Relaxed structures: Mn2CoNiSb2

In Mn2CoNiSb2, one Sb atom in 8 (next to 3 Co and 1 Ni) was replaced by Pb or Bi. All runs used one cell of 24 atoms, in which the atoms and the lattice relaxed.

Pb substituting for Sb (next to 3 Co and 1 Ni) in Mn2CoNiSb2 (R3m), 1 in 8, spin-polarized, relaxed in PBEsol (VASP):
{"group": "R3m", "cell": {"a": 8.166, "c": 20.061}, "sites": [["Co", "3a", 0, 0, 0.5], ["Co", "9b", 0.0104, 0.5052, 0.5013], ["Mn", "3a", 0, 0, 0.3761], ["Mn", "3a", 0, 0, 0.8734], ["Mn", "9b", 0.0006, 0.5003, 0.3763], ["Mn", "9b", 0.1667, 0.3335, 0.2072], ["Ni", "3a", 0, 0, 0.9966], ["Ni", "9b", 0.1668, 0.3336, 0.3334], ["Pb", "3a", 0, 0, 0.1257], ["Sb", "3a", 0, 0, 0.6238], ["Sb", "9b", 0.0014, 0.5007, 0.1256], ["Sb", "9b", 0.167, 0.334, 0.9576]]}

Bi substituting for Sb (next to 3 Co and 1 Ni) in Mn2CoNiSb2 (R3m), 1 in 8, spin-polarized, relaxed in PBEsol (VASP):
{"group": "R3m", "cell": {"a": 8.175, "c": 20.104}, "sites": [["Bi", "3a", 0, 0, 0.1258], ["Co", "3a", 0, 0, 0.5], ["Co", "9b", 0.0075, 0.5038, 0.5008], ["Mn", "3a", 0, 0, 0.3763], ["Mn", "3a", 0, 0, 0.8734], ["Mn", "9b", 0.003, 0.5015, 0.3756], ["Mn", "9b", 0.1682, 0.3365, 0.208], ["Ni", "3a", 0, 0, 0.9975], ["Ni", "9b", 0, 0.5, 0.0003], ["Sb", "3a", 0, 0, 0.6239], ["Sb", "9b", 0.0009, 0.5005, 0.1258], ["Sb", "9b", 0.167, 0.334, 0.9573]]}
